Relaxed structures: MgZn4Se5

One point defect at a time was put into MgZn4Se5: Se vacancy (next to 1 Mg and 3 Zn); Se vacancy (next to 4 Zn); Se interstitial. The perfect cell has 30 atoms. Its lattice was held, and the atoms relaxed.

MgZn4Se5 (I-4), relaxed in r2SCAN+D3(BJ):
{"group": "I-4", "cell": {"a": 8.995, "c": 5.695}, "sites": [["Mg", "2c", 0, 0.5, 0.25], ["Se", "2b", 0, 0, 0.5], ["Se", "8g", 0.1038, 0.2946, 0.99], ["Zn", "8g", 0.0996, 0.8026, 0.7509]]}

A neutral Se vacancy (next to 1 Mg and 3 Zn) in MgZn4Se5 (I-4), 30-atom cell, relaxed in HSE06:
29
Lattice="0 9.092 0 9.092 0 0 -4.546 -4.546 -8.633" pbc="T T T"
Se -3.664 -1.815 -8.624
Se -1.883 3.661 -8.593
Se 1.882 -3.408 -8.48
Zn -0.972 1.794 -7.252
Zn -2.674 -3.56 -7.176
Zn 2.665 3.718 -7.233
Mg 4.293 -0.009 -7.11
Zn 1.234 -1.379 -6.843
Se 0.907 2.637 -5.864
Se -0.81 -2.62 -5.819
Se 4.573 4.545 -5.77
Se -2.781 0.89 -5.745
Zn 1.826 0.487 -4.856
Mg -0.01 4.509 -4.362
Zn -1.783 -0.915 -4.346
Zn 5.417 2.679 -4.285
Zn 3.838 5.986 -3.998
Se 3.488 1.764 -3.063
Se 0.055 0.011 -2.982
Se 5.496 7.305 -2.872
Se 7.212 3.607 -2.841
Se 1.83 5.459 -2.8
Zn 8.209 1.777 -1.458
Zn 2.733 3.536 -1.452
Zn 0.887 7.355 -1.453
Mg 4.558 0.149 -1.376
Zn 6.332 5.453 -1.418
Se 4.533 4.524 -0.007
Se 8.13 6.453 -0.043

A neutral Se vacancy (next to 1 Mg and 3 Zn) in MgZn4Se5 (I-4), 30-atom cell, relaxed in PBEsol:
29
Lattice="0 8.9992 0 8.9992 0 0 -4.4996 -4.4996 -8.5496" pbc="T T T"
Se -3.622 -1.785 -8.543
Se -1.869 3.618 -8.501
Se 1.883 -3.346 -8.37
Zn -0.974 1.759 -7.187
Zn 2.645 3.678 -7.167
Zn -2.643 -3.513 -7.116
Mg 4.153 -0.046 -6.981
Zn 1.241 -1.347 -6.756
Se -0.787 -2.573 -5.782
Se 0.904 2.583 -5.824
Se -2.762 0.878 -5.693
Se 4.535 4.499 -5.724
Zn 1.808 0.465 -4.812
Zn -1.76 -0.897 -4.312
Mg -0.009 4.456 -4.324
Zn 5.36 2.653 -4.249
Zn 3.804 5.929 -3.967
Se 3.427 1.747 -3.066
Se 0.064 0.012 -2.96
Se 5.454 7.234 -2.853
Se 7.124 3.56 -2.802
Se 1.822 5.41 -2.761
Mg 4.519 0.168 -1.357
Zn 8.142 1.758 -1.441
Zn 2.71 3.498 -1.443
Zn 6.264 5.403 -1.407
Zn 0.877 7.28 -1.435
Se 4.495 4.465 -0.004
Se 8.046 6.387 -0.046

A neutral Se vacancy (next to 1 Mg and 3 Zn) in MgZn4Se5 (I-4), 30-atom cell, relaxed in r2SCAN:
29
Lattice="0 9.0446 0 9.0446 0 0 -4.5223 -4.5223 -8.5896" pbc="T T T"
Se -3.64 -1.805 -8.587
Se -1.877 3.64 -8.545
Se 1.879 -3.379 -8.424
Zn -0.97 1.78 -7.218
Zn 2.653 3.7 -7.197
Zn -2.659 -3.538 -7.142
Mg 4.253 -0.017 -7.065
Zn 1.238 -1.352 -6.781
Se -0.804 -2.6 -5.795
Se 0.905 2.613 -5.841
Se -2.767 0.888 -5.713
Se 4.551 4.524 -5.743
Zn 1.806 0.455 -4.857
Zn -1.772 -0.908 -4.325
Zn 5.385 2.668 -4.262
Mg -0.008 4.482 -4.34
Zn 3.823 5.949 -3.974
Se 3.459 1.754 -3.061
Se 0.056 0.013 -2.97
Se 5.471 7.268 -2.862
Se 7.169 3.585 -2.822
Se 1.826 5.436 -2.781
Zn 2.724 3.515 -1.45
Mg 4.536 0.156 -1.367
Zn 8.169 1.765 -1.448
Zn 6.295 5.425 -1.412
Zn 0.881 7.32 -1.445
Se 4.511 4.495 -0.005
Se 8.085 6.423 -0.048

A neutral Se vacancy (next to 1 Mg and 3 Zn) in MgZn4Se5 (I-4), 30-atom cell, relaxed in r2SCAN+D3(BJ):
29
Lattice="0 8.9948 0 8.9948 0 0 -4.4974 -4.4974 -8.543" pbc="T T T"
Se -3.624 -1.783 -8.534
Se -1.863 3.62 -8.499
Se 1.871 -3.356 -8.376
Zn -0.97 1.761 -7.18
Zn 2.639 3.675 -7.159
Zn -2.638 -3.512 -7.108
Mg 4.18 -0.04 -6.993
Zn 1.252 -1.354 -6.741
Se -0.787 -2.583 -5.766
Se 0.902 2.586 -5.806
Se -2.765 0.878 -5.691
Se 4.526 4.508 -5.718
Zn 1.82 0.451 -4.814
Zn -1.761 -0.897 -4.306
Mg -0.007 4.453 -4.32
Zn 5.355 2.656 -4.247
Zn 3.791 5.942 -3.969
Se 3.434 1.742 -3.051
Se 0.064 0.013 -2.956
Se 7.127 3.565 -2.81
Se 1.814 5.408 -2.768
Se 5.442 7.237 -2.848
Mg 4.514 0.161 -1.357
Zn 8.132 1.757 -1.444
Zn 2.706 3.498 -1.441
Zn 6.258 5.399 -1.407
Zn 0.874 7.276 -1.432
Se 4.491 4.461 -0.003
Se 8.042 6.378 -0.041

A neutral Se vacancy (next to 4 Zn) in MgZn4Se5 (I-4), 30-atom cell, relaxed in HSE06:
29
Lattice="0 9.092 0 9.092 0 0 -4.546 -4.546 -8.633" pbc="T T T"
Se -0.003 -0.04 -8.607
Se 3.56 1.859 -8.616
Se -1.831 3.551 -8.627
Se 2 -3.726 -8.392
Zn -2.438 -3.509 -7.515
Zn 0.933 -1.869 -7.201
Mg 4.58 -0.003 -7.2
Zn -0.863 1.767 -7.132
Zn 3.253 3.587 -6.671
Se -0.97 -2.694 -5.79
Se 0.979 2.69 -5.779
Se 2.66 -0.902 -5.695
Se -2.716 1.002 -5.709
Zn 4.949 3.003 -4.809
Zn -1.859 -0.845 -4.363
Mg -0.116 4.452 -4.297
Zn 1.738 0.945 -4.237
Zn 3.425 6.686 -3.999
Se -0.069 -0.029 -2.86
Se 3.626 1.832 -2.917
Se 7.009 3.555 -2.945
Se 5.496 7.204 -2.906
Se 1.769 5.442 -2.798
Zn 8.013 1.799 -1.488
Zn 2.772 3.602 -1.454
Mg 4.685 0.029 -1.368
Zn 6.372 5.366 -1.427
Zn 0.802 7.27 -1.385
Se 0.869 2.677 -0.121

A neutral Se vacancy (next to 4 Zn) in MgZn4Se5 (I-4), 30-atom cell, relaxed in PBEsol:
29
Lattice="0 8.9992 0 8.9992 0 0 -4.4996 -4.4996 -8.5496" pbc="T T T"
Se -0.003 -0.043 -8.522
Se 3.513 1.872 -8.53
Se -1.822 3.5 -8.54
Se 2.005 -3.698 -8.278
Zn -2.446 -3.492 -7.433
Zn 0.915 -1.854 -7.13
Mg 4.539 0.005 -7.127
Zn -0.845 1.749 -7.063
Zn 3.253 3.586 -6.599
Se -0.976 -2.656 -5.743
Se 1.003 2.659 -5.749
Se 2.619 -0.9 -5.633
Se -2.678 1.028 -5.63
Zn 4.908 3.011 -4.762
Zn -1.842 -0.831 -4.322
Mg -0.125 4.391 -4.259
Zn 1.72 0.932 -4.199
Zn 3.394 6.588 -3.974
Se 3.596 1.828 -2.916
Se 6.898 3.503 -2.912
Se 5.448 7.113 -2.891
Se -0.068 -0.028 -2.835
Se 1.752 5.377 -2.758
Zn 7.921 1.771 -1.475
Mg 4.644 0.033 -1.354
Zn 2.748 3.553 -1.436
Zn 6.307 5.315 -1.406
Zn 0.797 7.192 -1.379
Se 0.853 2.64 -0.14

A neutral Se vacancy (next to 4 Zn) in MgZn4Se5 (I-4), 30-atom cell, relaxed in r2SCAN:
29
Lattice="0 9.0446 0 9.0446 0 0 -4.5223 -4.5223 -8.5896" pbc="T T T"
Se -0.003 -0.04 -8.563
Se 3.539 1.86 -8.571
Se -1.827 3.529 -8.579
Se 1.999 -3.708 -8.339
Zn -2.439 -3.497 -7.473
Zn 0.923 -1.86 -7.166
Mg 4.555 -0.005 -7.163
Zn -0.855 1.757 -7.094
Zn 3.257 3.583 -6.627
Se -0.974 -2.675 -5.765
Se 0.987 2.673 -5.759
Se 2.64 -0.905 -5.662
Se -2.7 1.009 -5.673
Zn 4.919 3.007 -4.794
Zn -1.85 -0.836 -4.342
Mg -0.117 4.427 -4.278
Zn 1.728 0.937 -4.217
Zn 3.408 6.639 -3.983
Se 3.61 1.827 -2.915
Se 6.963 3.534 -2.926
Se 5.469 7.158 -2.9
Se -0.069 -0.029 -2.847
Se 1.763 5.41 -2.778
Zn 7.968 1.787 -1.481
Mg 4.662 0.028 -1.362
Zn 2.762 3.578 -1.446
Zn 6.34 5.34 -1.416
Zn 0.799 7.231 -1.379
Se 0.865 2.657 -0.128

A neutral Se vacancy (next to 4 Zn) in MgZn4Se5 (I-4), 30-atom cell, relaxed in r2SCAN+D3(BJ):
29
Lattice="0 8.9948 0 8.9948 0 0 -4.4974 -4.4974 -8.543" pbc="T T T"
Se -0.006 -0.042 -8.516
Se 3.521 1.864 -8.514
Se -1.819 3.507 -8.533
Se 1.987 -3.695 -8.291
Zn -2.475 -3.505 -7.401
Zn 0.908 -1.855 -7.126
Mg 4.53 -0.001 -7.119
Zn -0.845 1.751 -7.056
Zn 3.254 3.61 -6.592
Se -0.984 -2.663 -5.732
Se 1.001 2.663 -5.736
Se 2.627 -0.915 -5.634
Se -2.687 1.023 -5.636
Zn 4.919 3.037 -4.756
Zn -1.844 -0.827 -4.318
Mg -0.115 4.398 -4.261
Zn 1.729 0.926 -4.2
Zn 3.405 6.552 -3.991
Se 3.603 1.822 -2.91
Se 6.917 3.52 -2.913
Se 5.437 7.114 -2.887
Se -0.064 -0.028 -2.835
Se 1.751 5.368 -2.765
Zn 7.92 1.776 -1.477
Mg 4.631 0.028 -1.359
Zn 2.742 3.545 -1.434
Zn 6.308 5.321 -1.399
Zn 0.799 7.186 -1.378
Se 0.849 2.638 -0.122

A neutral Se interstitial in MgZn4Se5 (I-4), 30-atom cell, relaxed in HSE06:
31
Lattice="0 9.092 0 9.092 0 0 -4.546 -4.546 -8.633" pbc="T T T"
Se -0.02 -0.072 -8.605
Zn -0.629 1.961 -7.415
Zn -2.742 -3.599 -7.26
Zn 2.795 3.663 -7.261
Zn 0.88 -1.872 -7.183
Mg 4.539 0.006 -7.123
Se -2.792 1.848 -6.304
Se -0.881 -2.872 -5.82
Se 1.049 2.684 -5.836
Se 4.467 4.771 -5.833
Se 2.58 -0.932 -5.73
Se 5.816 0.077 -4.813
Zn 1.813 0.904 -4.332
Zn 5.349 3.085 -4.307
Mg 0.05 4.431 -4.298
Zn 3.576 6.44 -4.294
Zn -1.526 -1.335 -4.084
Se 3.566 2.008 -2.978
Se 0.085 -0.027 -2.823
Se 7.249 3.548 -2.834
Se 1.832 5.512 -2.822
Se 5.469 7 -2.799
Mg 4.666 0.08 -1.696
Zn 8.193 1.757 -1.423
Zn 2.695 3.689 -1.439
Zn 0.968 7.286 -1.363
Zn 6.386 5.284 -1.338
Se 0.914 2.736 -0.051
Se 8.155 6.386 -0.064
Se 2.809 8.308 -0.103
Se 6.392 0.926 -0.005

A neutral Se interstitial in MgZn4Se5 (I-4), 30-atom cell, relaxed in PBEsol:
31
Lattice="0 8.9992 0 8.9992 0 0 -4.4996 -4.4996 -8.5496" pbc="T T T"
Se 1.827 -3.587 -8.544
Se -0.023 -0.076 -8.52
Zn -0.616 1.941 -7.347
Zn -2.719 -3.575 -7.205
Zn 2.775 3.621 -7.195
Zn 0.875 -1.853 -7.114
Mg 4.512 0.011 -7.032
Se -2.758 1.862 -6.249
Se -0.882 -2.842 -5.787
Se 1.051 2.648 -5.792
Se 4.419 4.729 -5.786
Se 2.548 -0.923 -5.663
Se 5.752 0.096 -4.693
Zn 1.781 0.895 -4.285
Zn 5.284 3.061 -4.266
Mg 0.043 4.381 -4.253
Zn 3.534 6.372 -4.254
Zn -1.503 -1.339 -4.052
Se 3.501 2.017 -2.961
Se 0.08 -0.03 -2.794
Se 7.159 3.494 -2.794
Se 1.817 5.472 -2.786
Se 5.425 6.892 -2.789
Mg 4.642 0.091 -1.735
Zn 8.104 1.726 -1.405
Zn 2.657 3.665 -1.418
Zn 6.33 5.213 -1.307
Zn 0.962 7.222 -1.345
Se 0.901 2.7 -0.059
Se 8.079 6.325 -0.069
Se 2.793 8.223 -0.109

A neutral Se interstitial in MgZn4Se5 (I-4), 30-atom cell, relaxed in r2SCAN:
31
Lattice="0 9.0446 0 9.0446 0 0 -4.5223 -4.5223 -8.5896" pbc="T T T"
Se -0.025 -0.074 -8.555
Zn -0.626 1.959 -7.387
Zn -2.728 -3.581 -7.234
Zn 2.783 3.645 -7.23
Zn 0.875 -1.865 -7.145
Mg 4.527 0.015 -7.071
Se -2.763 1.849 -6.26
Se -0.88 -2.862 -5.798
Se 1.048 2.667 -5.818
Se 4.44 4.758 -5.813
Se 2.56 -0.927 -5.696
Se 5.801 0.07 -4.76
Zn 1.795 0.901 -4.312
Zn 5.312 3.086 -4.288
Mg 0.047 4.4 -4.274
Zn 3.55 6.405 -4.27
Zn -1.51 -1.349 -4.058
Se 3.534 2.014 -2.972
Se 0.082 -0.027 -2.809
Se 7.203 3.519 -2.814
Se 1.82 5.489 -2.803
Se 5.442 6.935 -2.783
Mg 4.653 0.084 -1.719
Zn 8.151 1.744 -1.413
Zn 2.678 3.677 -1.429
Zn 0.963 7.254 -1.355
Zn 6.357 5.241 -1.316
Se 0.908 2.725 -0.053
Se 8.114 6.356 -0.066
Se 2.8 8.271 -0.115
Se 6.358 0.922 -0.005

A neutral Se interstitial in MgZn4Se5 (I-4), 30-atom cell, relaxed in r2SCAN+D3(BJ):
31
Lattice="0 8.9948 0 8.9948 0 0 -4.4974 -4.4974 -8.543" pbc="T T T"
Se -0.03 -0.078 -8.503
Zn -0.617 1.956 -7.355
Zn -2.712 -3.563 -7.203
Zn 2.767 3.625 -7.194
Zn 0.868 -1.86 -7.106
Mg 4.506 0.02 -7.023
Se -2.744 1.845 -6.224
Se -0.877 -2.854 -5.768
Se 1.044 2.653 -5.786
Se 4.413 4.739 -5.789
Se 2.545 -0.919 -5.668
Se 5.773 0.073 -4.718
Zn 1.78 0.896 -4.287
Zn 5.274 3.078 -4.266
Mg 0.045 4.371 -4.248
Zn 3.53 6.374 -4.247
Zn -1.499 -1.357 -4.026
Se 3.506 2.011 -2.958
Se 0.081 -0.027 -2.791
Se 7.162 3.493 -2.8
Se 1.807 5.463 -2.79
Se 5.415 6.883 -2.764
Mg 4.638 0.089 -1.737
Zn 8.105 1.732 -1.402
Zn 2.657 3.662 -1.418
Zn 6.325 5.197 -1.299
Zn 0.961 7.216 -1.342
Se 8.072 6.318 -0.064
Se 2.796 8.233 -0.126
Se 6.315 0.913 -0.009
Se 0.898 2.716 -0.05
